Relaxed structures: Hf3Rh4Ni

In Hf3Rh4Ni, a fraction x of the Ni atoms was replaced by Pt. Every composition used one cell of 16 atoms with 2 of these sites, and the atoms and the lattice relaxed.

Hf6Rh8NiPt (I4/mmm), relaxed in PBEsol (VASP):
{"group": "I4/mmm", "cell": {"a": 6.22, "c": 13.052}, "sites": [["Hf", "4c", 0, 0.5, 0], ["Hf", "4d", 0, 0.5, 0.25], ["Hf", "4e", 0, 0, 0.2812], ["Ni", "2a", 0, 0, 0], ["Pt", "2b", 0, 0, 0.5], ["Rh", "16m", 0.2306, 0.2306, 0.13]]}

Hf3Rh4Pt (P4/mmm), relaxed in r2SCAN (VASP):
{"group": "P4/mmm", "cell": {"a": 4.35, "c": 6.912}, "sites": [["Hf", "1a", 0, 0, 0], ["Hf", "1b", 0, 0, 0.5], ["Hf", "1c", 0.5, 0.5, 0], ["Pt", "1d", 0.5, 0.5, 0.5], ["Rh", "4i", 0, 0.5, 0.2339]]}

Hf3Rh4Pt (P4/mmm), relaxed in PBEsol (VASP):
{"group": "P4/mmm", "cell": {"a": 4.32, "c": 6.882}, "sites": [["Hf", "1a", 0, 0, 0], ["Hf", "1b", 0, 0, 0.5], ["Hf", "1c", 0.5, 0.5, 0], ["Pt", "1d", 0.5, 0.5, 0.5], ["Rh", "4i", 0, 0.5, 0.2351]]}
